Relaxed structures: Au7Cu

In Au7Cu, every Cu atom was replaced by Li, Ni or Pt. Each began in the structure of Au7Cu, and the atoms and the lattice relaxed within its symmetry.

Au7Cu (I4/mmm), relaxed in r2SCAN (our DFT code):
{"group": "I4/mmm", "cell": {"a": 4.071, "c": 16.274}, "sites": [["Au", "2b", 0, 0, 0.5], ["Au", "4e", 0, 0, 0.2512], ["Au", "8g", 0, 0.5, 0.12], ["Cu", "2a", 0, 0, 0]]}

Au7Cu (I4/mmm), relaxed in BEEF-vdW (VASP):
{"group": "I4/mmm", "cell": {"a": 4.158, "c": 16.558}, "sites": [["Au", "2b", 0, 0, 0.5], ["Au", "4e", 0, 0, 0.251], ["Au", "8g", 0, 0.5, 0.1203], ["Cu", "2a", 0, 0, 0]]}

Au7Cu (I4/mmm), relaxed in HISS (our DFT code):
{"group": "I4/mmm", "cell": {"a": 4.087, "c": 16.18}, "sites": [["Au", "2b", 0, 0, 0.5], ["Au", "4e", 0, 0, 0.2511], ["Au", "8g", 0, 0.5, 0.1209], ["Cu", "2a", 0, 0, 0]]}

Au7Cu (I4/mmm), relaxed in HSE06 (our DFT code):
{"group": "I4/mmm", "cell": {"a": 4.094, "c": 16.173}, "sites": [["Au", "2b", 0, 0, 0.5], ["Au", "4e", 0, 0, 0.2511], ["Au", "8g", 0, 0.5, 0.1208], ["Cu", "2a", 0, 0, 0]]}

Au7Li (I4/mmm), relaxed in PBEsol (our DFT code):
{"group": "I4/mmm", "cell": {"a": 4.001, "c": 16.47}, "sites": [["Au", "2b", 0, 0, 0.5], ["Au", "4e", 0, 0, 0.2524], ["Au", "8g", 0, 0.5, 0.1211], ["Li", "2a", 0, 0, 0]]}

Au7Li (I4/mmm), relaxed in BEEF-vdW (VASP):
{"group": "I4/mmm", "cell": {"a": 4.145, "c": 16.796}, "sites": [["Au", "2b", 0, 0, 0.5], ["Au", "4e", 0, 0, 0.2522], ["Au", "8g", 0, 0.5, 0.1208], ["Li", "2a", 0, 0, 0]]}

Au7Li (I4/mmm), relaxed in HISS (our DFT code):
{"group": "I4/mmm", "cell": {"a": 4.022, "c": 16.802}, "sites": [["Au", "2b", 0, 0, 0.5], ["Au", "4e", 0, 0, 0.2526], ["Au", "8g", 0, 0.5, 0.1216], ["Li", "2a", 0, 0, 0]]}

Au7Li (I4/mmm), relaxed in HSE06 (our DFT code):
{"group": "I4/mmm", "cell": {"a": 4.021, "c": 16.841}, "sites": [["Au", "2b", 0, 0, 0.5], ["Au", "4e", 0, 0, 0.2527], ["Au", "8g", 0, 0.5, 0.1213], ["Li", "2a", 0, 0, 0]]}

Au7Ni (I4/mmm), relaxed in r2SCAN (our DFT code):
{"group": "I4/mmm", "cell": {"a": 4.086, "c": 15.978}, "sites": [["Au", "2b", 0, 0, 0.5], ["Au", "4e", 0, 0, 0.2504], ["Au", "8g", 0, 0.5, 0.1191], ["Ni", "2a", 0, 0, 0]]}

Au7Ni (I4/mmm), relaxed in PBEsol (our DFT code):
{"group": "I4/mmm", "cell": {"a": 4.035, "c": 15.926}, "sites": [["Au", "2b", 0, 0, 0.5], ["Au", "4e", 0, 0, 0.2505], ["Au", "8g", 0, 0.5, 0.1195], ["Ni", "2a", 0, 0, 0]]}

Au7Ni (I4/mmm), relaxed in BEEF-vdW (VASP):
{"group": "I4/mmm", "cell": {"a": 4.175, "c": 16.243}, "sites": [["Au", "2b", 0, 0, 0.5], ["Au", "4e", 0, 0, 0.2502], ["Au", "8g", 0, 0.5, 0.1192], ["Ni", "2a", 0, 0, 0]]}

Au7Ni (I4/mmm), relaxed in HISS (our DFT code):
{"group": "I4/mmm", "cell": {"a": 4.061, "c": 16.144}, "sites": [["Au", "2b", 0, 0, 0.5], ["Au", "4e", 0, 0, 0.2505], ["Au", "8g", 0, 0.5, 0.1196], ["Ni", "2a", 0, 0, 0]]}

Au7Ni (I4/mmm), relaxed in HSE06 (our DFT code):
{"group": "I4/mmm", "cell": {"a": 4.071, "c": 16.14}, "sites": [["Au", "2b", 0, 0, 0.5], ["Au", "4e", 0, 0, 0.2504], ["Au", "8g", 0, 0.5, 0.1195], ["Ni", "2a", 0, 0, 0]]}

Au7Pt (I4/mmm), relaxed in PBEsol (our DFT code):
{"group": "I4/mmm", "cell": {"a": 4.107, "c": 15.864}, "sites": [["Au", "2b", 0, 0, 0.5], ["Au", "4e", 0, 0, 0.2496], ["Au", "8g", 0, 0.5, 0.1235], ["Pt", "2a", 0, 0, 0]]}

Au7Pt (I4/mmm), relaxed in BEEF-vdW (VASP):
{"group": "I4/mmm", "cell": {"a": 4.226, "c": 16.329}, "sites": [["Au", "2b", 0, 0, 0.5], ["Au", "4e", 0, 0, 0.2492], ["Au", "8g", 0, 0.5, 0.123], ["Pt", "2a", 0, 0, 0]]}

Au7Pt (I4/mmm), relaxed in HISS (our DFT code):
{"group": "I4/mmm", "cell": {"a": 4.118, "c": 16.209}, "sites": [["Au", "2b", 0, 0, 0.5], ["Au", "4e", 0, 0, 0.2491], ["Au", "8g", 0, 0.5, 0.1232], ["Pt", "2a", 0, 0, 0]]}

Au7Pt (I4/mmm), relaxed in HSE06 (our DFT code):
{"group": "I4/mmm", "cell": {"a": 4.126, "c": 16.201}, "sites": [["Au", "2b", 0, 0, 0.5], ["Au", "4e", 0, 0, 0.2491], ["Au", "8g", 0, 0.5, 0.1232], ["Pt", "2a", 0, 0, 0]]}

Au7Li (I4/mmm), held on the lattice of Au7Cu, relaxed in r2SCAN (our DFT code):
{"group": "I4/mmm", "cell": {"a": 4.071, "c": 16.275}, "sites": [["Au", "2b", 0, 0, 0.5], ["Au", "4e", 0, 0, 0.2525], ["Au", "8g", 0, 0.5, 0.1208], ["Li", "2a", 0, 0, 0]]}

Au7Li (I4/mmm), held on the lattice of Au7Cu, relaxed in PBEsol (our DFT code):
{"group": "I4/mmm", "cell": {"a": 4.031, "c": 16.135}, "sites": [["Au", "2b", 0, 0, 0.5], ["Au", "4e", 0, 0, 0.2521], ["Au", "8g", 0, 0.5, 0.1211], ["Li", "2a", 0, 0, 0]]}

Au7Li (I4/mmm), held on the lattice of Au7Cu, relaxed in BEEF-vdW (VASP):
{"group": "I4/mmm", "cell": {"a": 4.158, "c": 16.557}, "sites": [["Au", "2b", 0, 0, 0.5], ["Au", "4e", 0, 0, 0.2521], ["Au", "8g", 0, 0.5, 0.1208], ["Li", "2a", 0, 0, 0]]}

Au7Li (I4/mmm), held on the lattice of Au7Cu, relaxed in HISS (our DFT code):
{"group": "I4/mmm", "cell": {"a": 4.087, "c": 16.182}, "sites": [["Au", "2b", 0, 0, 0.5], ["Au", "4e", 0, 0, 0.2524], ["Au", "8g", 0, 0.5, 0.1215], ["Li", "2a", 0, 0, 0]]}

Au7Li (I4/mmm), held on the lattice of Au7Cu, relaxed in HSE06 (our DFT code):
{"group": "I4/mmm", "cell": {"a": 4.094, "c": 16.173}, "sites": [["Au", "2b", 0, 0, 0.5], ["Au", "4e", 0, 0, 0.2524], ["Au", "8g", 0, 0.5, 0.1213], ["Li", "2a", 0, 0, 0]]}
